Relaxed structures: La3Cu2Zn

Films of La3Cu2Zn with (110) faces were cut to different thicknesses. Each has the bulk's composition, and bare surfaces. The in-plane lattice was held at the bulk's, and all atoms relaxed.

La3Cu2Zn (P4/mmm), relaxed in PBEsol:
{"group": "P4/mmm", "cell": {"a": 3.63, "c": 10.825}, "sites": [["Cu", "2h", 0.5, 0.5, 0.164], ["La", "1a", 0, 0, 0], ["La", "2g", 0, 0, 0.3267], ["Zn", "1d", 0.5, 0.5, 0.5]]}

The (110) surface of La3Cu2Zn (P4/mmm), 5.1 Å film, relaxed in r2SCAN:
12
Lattice="11.0451 0 0 0 5.2113 0 0 0 15.5669" pbc="T T F"
La 3.623 2.606 6.325
La 7.422 2.606 6.325
La 0 2.606 6.508
Zn 5.523 0 6.872
Cu 1.947 0 6.983
Cu 9.098 0 6.983
Cu 1.947 2.606 8.584
Cu 9.098 2.606 8.584
Zn 5.523 2.606 8.694
La 0 0 9.059
La 3.623 0 9.242
La 7.422 0 9.242

The (110) surface of La3Cu2Zn (P4/mmm), 5.1 Å film, relaxed in PBEsol:
12
Lattice="10.8254 0 0 0 5.1339 0 0 0 15.5669" pbc="T T F"
La 3.58 2.567 6.281
La 7.245 2.567 6.281
La 0 2.567 6.519
Zn 5.413 0 6.901
Cu 1.965 0 7.013
Cu 8.86 0 7.013
Cu 1.965 2.567 8.554
Cu 8.86 2.567 8.554
Zn 5.413 2.567 8.666
La 0 0 9.048
La 3.58 0 9.286
La 7.245 0 9.286

The (110) surface of La3Cu2Zn (P4/mmm), 7.7 Å film, relaxed in r2SCAN:
18
Lattice="11.0451 0 0 0 5.2113 0 0 0 18.1338" pbc="T T F"
La 0 2.606 6.512
La 3.602 2.606 6.483
La 7.443 2.606 6.483
Zn 5.523 0 6.585
Cu 1.836 0 6.754
Cu 9.209 0 6.754
La 0 0 9.067
La 3.609 0 9.067
La 7.436 0 9.067
Cu 1.844 2.606 9.067
Zn 5.523 2.606 9.067
Cu 9.201 2.606 9.067
Cu 1.836 0 11.38
Cu 9.209 0 11.38
Zn 5.523 0 11.549
La 0 2.606 11.621
La 3.602 2.606 11.651
La 7.443 2.606 11.651

The (110) surface of La3Cu2Zn (P4/mmm), 7.7 Å film, relaxed in PBEsol:
18
Lattice="10.8254 0 0 0 5.1339 0 0 0 18.1338" pbc="T T F"
La 0 2.567 6.523
La 3.521 2.567 6.508
La 7.305 2.567 6.508
Zn 5.413 0 6.626
Cu 1.792 0 6.772
Cu 9.033 0 6.772
La 0 0 9.067
La 3.535 0 9.067
La 7.29 0 9.067
Cu 1.801 2.567 9.067
Zn 5.413 2.567 9.067
Cu 9.024 2.567 9.067
Cu 1.792 0 11.361
Cu 9.033 0 11.361
Zn 5.413 0 11.508
La 0 2.567 11.611
La 3.521 2.567 11.626
La 7.305 2.567 11.626

The (110) surface of La3Cu2Zn (P4/mmm), 10.3 Å film, relaxed in r2SCAN:
24
Lattice="11.0451 0 0 0 5.2113 0 0 0 20.7006" pbc="T T F"
La 3.617 2.606 6.339
La 7.428 2.606 6.339
La 0 2.606 6.435
Zn 5.523 0 6.703
Cu 1.846 0 6.891
Cu 9.199 0 6.891
Cu 1.882 2.606 8.674
Cu 9.163 2.606 8.674
Zn 5.523 2.606 8.761
La 0 0 9.2
La 3.613 0 9.237
La 7.433 0 9.237
La 0 2.606 11.501
La 3.613 2.606 11.464
La 7.433 2.606 11.464
Zn 5.523 0 11.939
Cu 1.882 0 12.026
Cu 9.163 0 12.026
Cu 1.846 2.606 13.81
Cu 9.199 2.606 13.81
Zn 5.523 2.606 13.998
La 0 0 14.266
La 3.617 0 14.362
La 7.428 0 14.362

The (110) surface of La3Cu2Zn (P4/mmm), 10.3 Å film, relaxed in PBEsol:
24
Lattice="10.8254 0 0 0 5.1339 0 0 0 20.7006" pbc="T T F"
La 3.541 2.567 6.37
La 7.284 2.567 6.37
La 0 2.567 6.492
Zn 5.413 0 6.788
Cu 1.81 0 6.958
Cu 9.016 0 6.958
Cu 1.852 2.567 8.704
Cu 8.973 2.567 8.704
Zn 5.413 2.567 8.761
La 0 0 9.283
La 3.541 0 9.299
La 7.285 0 9.299
La 0 2.567 11.417
La 3.541 2.567 11.402
La 7.285 2.567 11.402
Zn 5.413 0 11.94
Cu 1.852 0 11.997
Cu 8.973 0 11.997
Cu 1.81 2.567 13.743
Cu 9.016 2.567 13.743
Zn 5.413 2.567 13.913
La 0 0 14.208
La 3.541 0 14.33
La 7.284 0 14.33
